Relaxed structures: CdSnO3

The amount of Bi in CdSnO3 was varied, by putting it in place of one Sn atom in cells of 40 and 20 atoms. In each cell the atoms and the lattice relaxed.

Bi substituting for Sn in CdSnO3 (Pnma), 12.5% Bi, relaxed in r2SCAN:
40
Lattice="-5.6423 0.0175 -5.5145 5.6326 -0.0218 -5.5047 0.0279 -7.9661 -0.0031" pbc="T T T"
O 0.344 -2.072 -10.33
O -1.134 -4.48 -9.35
O -1.116 -7.398 -9.255
Cd 0.288 -5.926 -8.29
Cd -0.265 -2.011 -8.154
O -3.133 -5.967 -7.646
O 2.555 -5.976 -7.636
O 1.123 -3.529 -7.189
O 1.063 -0.447 -7.231
O -1.685 -3.521 -6.589
O 3.956 -3.478 -6.597
O -1.721 -0.474 -6.563
O 3.822 -0.527 -6.577
O -0.273 -5.971 -6.101
Cd -3.043 -2.011 -5.579
Cd 2.539 -2.044 -5.554
Cd -2.521 -5.927 -5.468
Sn 0.009 -3.985 -5.511
Sn -0.005 -0.002 -5.51
Cd 3.061 -5.959 -5.443
O 0.291 -1.999 -4.921
O 1.739 -7.496 -4.46
O -3.804 -7.443 -4.446
O -3.938 -4.492 -4.425
O 1.703 -4.449 -4.433
O -1.044 -7.524 -3.791
O -1.105 -4.441 -3.833
O -2.537 -1.995 -3.386
O 3.152 -2.004 -3.377
Cd 0.283 -5.96 -2.869
Sn -2.807 -3.974 -2.759
Sn 2.83 -3.994 -2.754
Sn -2.821 0.009 -2.757
Sn 2.816 -0.011 -2.752
Cd -0.269 -2.045 -2.732
O 1.134 -0.572 -1.768
O 1.152 -3.491 -1.672
O -0.326 -5.898 -0.692
Sn 0.014 -3.983 -0.002
Bi 0 0 0

Bi substituting for Sn in CdSnO3 (Pnma), 12.5% Bi, relaxed in PBEsol:
40
Lattice="-5.6347 0.0173 -5.5154 5.6253 -0.0217 -5.5059 0.0276 -7.9733 -0.0032" pbc="T T T"
O 0.364 -2.069 -10.321
O -1.108 -7.39 -9.257
O -1.124 -4.498 -9.345
Cd 0.289 -5.931 -8.292
Cd -0.269 -2.012 -8.155
O -3.148 -5.973 -7.632
O 2.527 -5.981 -7.623
O 1.114 -3.514 -7.198
O 1.054 -0.46 -7.241
O -1.692 -3.508 -6.582
O 3.946 -3.466 -6.592
O -1.723 -0.493 -6.561
O 3.811 -0.536 -6.566
O -0.296 -5.977 -6.12
Cd -3.042 -2.011 -5.58
Cd 2.534 -2.048 -5.556
Cd -2.515 -5.93 -5.469
Sn 0.009 -3.989 -5.512
Sn -0.005 -0.002 -5.511
Cd 3.06 -5.966 -5.445
O 0.314 -2.001 -4.905
O 1.741 -7.485 -4.463
O -3.793 -7.442 -4.459
O -3.928 -4.512 -4.432
O 1.71 -4.47 -4.443
O -1.035 -7.518 -3.783
O -1.096 -4.464 -3.826
O -2.509 -1.996 -3.401
O 3.166 -2.005 -3.393
Cd 0.287 -5.965 -2.869
Sn -2.804 -3.978 -2.759
Sn 2.826 -3.998 -2.755
Sn -2.817 0.009 -2.758
Sn 2.813 -0.011 -2.753
Cd -0.27 -2.047 -2.733
O 1.126 -0.587 -1.767
O 1.142 -3.48 -1.68
O -0.345 -5.908 -0.703
Sn 0.014 -3.987 -0.002
Bi 0 0 0

Bi substituting for Sn in CdSnO3 (Pnma), 12.5% Bi, relaxed in r2SCAN+D3(BJ)-ATM:
40
Lattice="-5.6324 0.017 -5.5026 5.6229 -0.0209 -5.4929 0.0269 -7.9465 -0.0029" pbc="T T T"
O 0.344 -2.067 -10.306
O -1.132 -4.47 -9.33
O -1.113 -7.379 -9.234
Cd 0.29 -5.911 -8.273
Cd -0.268 -2.005 -8.135
O -3.128 -5.952 -7.628
O 2.551 -5.961 -7.618
O 1.12 -3.52 -7.175
O 1.06 -0.446 -7.217
O -1.684 -3.512 -6.574
O 3.948 -3.468 -6.582
O 3.815 -0.525 -6.561
O -1.72 -0.472 -6.547
O -0.272 -5.956 -6.09
Cd -3.041 -2.006 -5.568
Cd -2.514 -5.913 -5.455
Sn 0.009 -3.975 -5.499
Cd 2.531 -2.037 -5.543
Sn -0.005 -0.002 -5.498
Cd 3.059 -5.944 -5.431
O 0.289 -1.994 -4.909
O 1.737 -7.478 -4.451
O -3.798 -7.425 -4.438
O -3.931 -4.483 -4.417
O 1.701 -4.439 -4.424
O -1.043 -7.505 -3.782
O -1.102 -4.431 -3.823
O -2.534 -1.99 -3.38
O 3.146 -1.998 -3.371
Cd 0.285 -5.945 -2.863
Sn -2.803 -3.965 -2.753
Sn -2.816 0.008 -2.751
Sn 2.825 -3.984 -2.748
Cd -0.273 -2.039 -2.725
Sn 2.811 -0.01 -2.746
O 1.131 -0.571 -1.765
O 1.149 -3.481 -1.669
O -0.326 -5.884 -0.693
Sn 0.013 -3.973 -0.001
Bi 0 0 0

Bi substituting for Sn in CdSnO3 (Pnma), 25% Bi, relaxed in r2SCAN:
20
Lattice="0.0092 0.0028 5.543 5.6723 -0.0469 0.0093 -0.0666 8.0311 0.0041" pbc="T T T"
Bi 0 0 0
Sn -0.033 4.016 0.002
Cd 3.067 2.051 0.058
O 0.302 5.935 0.671
O 1.832 0.493 1.075
O 1.649 3.489 1.115
O 4.486 3.488 1.678
O 4.57 0.494 1.821
O 3.113 5.982 2.138
Cd 0.263 2.081 2.703
Sn 2.841 -0.022 2.776
Sn 2.807 3.994 2.778
Cd 5.352 5.906 2.853
O 2.502 2.005 3.418
O 1.044 7.493 3.736
O 1.129 4.499 3.878
O 3.965 4.498 4.442
O 3.783 7.494 4.482
O 5.313 2.052 4.886
Cd 2.548 5.936 5.499

Bi substituting for Sn in CdSnO3 (Pnma), 25% Bi, relaxed in PBEsol:
20
Lattice="0.0105 0.0028 5.544 5.6627 -0.048 0.0107 -0.068 8.0349 0.004" pbc="T T T"
Bi 0 0 0
Sn -0.034 4.017 0.002
Cd 3.062 2.051 0.057
O 0.321 5.942 0.683
O 1.834 0.503 1.066
O 1.653 3.474 1.108
O 4.486 3.472 1.687
O 4.573 0.503 1.827
O 3.129 5.985 2.127
Cd 0.264 2.081 2.704
Sn 2.837 -0.023 2.777
Sn 2.803 3.995 2.779
Cd 5.341 5.909 2.854
O 2.476 2.004 3.432
O 1.032 7.486 3.731
O 1.119 4.518 3.872
O 3.952 4.515 4.451
O 3.771 7.487 4.493
O 5.284 2.048 4.876
Cd 2.543 5.938 5.502

Bi substituting for Sn in CdSnO3 (Pnma), 25% Bi, relaxed in r2SCAN+D3(BJ)-ATM:
20
Lattice="0.0091 0.0025 5.5312 5.6621 -0.0452 0.0092 -0.0643 8.0102 0.0037" pbc="T T T"
Bi 0 0 0
Sn -0.032 4.005 0.002
Cd 3.065 2.046 0.058
O 0.303 5.92 0.671
O 1.829 0.492 1.071
O 1.65 3.48 1.11
O 4.481 3.48 1.676
O 4.563 0.495 1.817
O 3.109 5.968 2.133
Cd 0.266 2.074 2.696
Sn 2.836 -0.021 2.77
Sn 2.803 3.984 2.772
Cd 5.34 5.893 2.848
O 2.498 1.999 3.411
O 1.044 7.473 3.727
O 1.126 4.487 3.868
O 3.957 4.487 4.434
O 3.778 7.475 4.473
O 5.304 2.047 4.873
Cd 2.541 5.921 5.487
